Crystal record: In3Al2GaZn3O12 (Cm)

This crystal was derived from InGaZnO4 (R3m) by replacing 66.7% of the Ga by Al in an ordered pattern.

How was it computed?
PBE: plane-wave DFT (VASP), gave the structure
PBE0@PBE: hybrid DFT (GPAW), at the PBE geometry
MACE-MPA-0: machine-learned potential, relaxed for itself

Computing times, on virtual CPUs of a shared server
Method | k-points | One run
PBE (VASP) | 4×4×2 | not given
PBE0@PBE (GPAW) | 2×2×1 | 2.4 min on 4 CPUs
MACE-MPA-0 | n/a | 1 s on 1 CPU
One run is the wall time to compute the 21-atom cell from scratch, at fixed geometry with those k-points, plus any analysis of its bands, orbitals and charges, which differs between methods.

Where are the atoms?
data_In3Al2GaZn3O12
_symmetry_space_group_name_H-M 'Cm'
_symmetry_Int_Tables_number 8
_cell_length_a 5.745
_cell_length_b 9.951
_cell_length_c 8.879
_cell_angle_alpha 90
_cell_angle_beta 102.46
_cell_angle_gamma 90
loop_
_atom_site_label
_atom_site_fract_x
_atom_site_fract_y
_atom_site_fract_z
O1 0.372 0.3335 0.1142
O2 0.3702 0 0.1142
O3 0.4534 0.1665 0.8596
O4 0.9538 0 0.8625
O5 0.0532 0.1736 0.6386
O6 0.5322 0 0.6383
O7 0.3059 0.1668 0.4177
O8 0.8041 0 0.4124
Zn1 0.4501 0.3316 0.3445
Zn2 0.4443 0 0.3445
Al1 0.3797 0.1666 0.6391
Ga1 0.8792 0 0.638
In1 0.1633 0.1675 0.9872
In2 0.661 0 0.9882

What does the calculation predict?
Band gap (eV): PBE gives 1.52, PBE0@PBE gives 4.13
Formation energy (eV/atom): PBE gives −1.904, MACE-MPA-0 gives −2.056
Volume per atom (Å³): PBE gives 11.80, MACE-MPA-0 gives 11.82
Bulk modulus (GPa): MACE-MPA-0 gives 157
Harmonic-mean electron mass (m_e): PBE gives 0.226

In PBE the gap is direct in this ordered cell; the valence edge is mainly O p and Zn d.

What is known of its stability?
At 0 K, MACE-MPA-0 finds no imaginary vibration at the zone centre.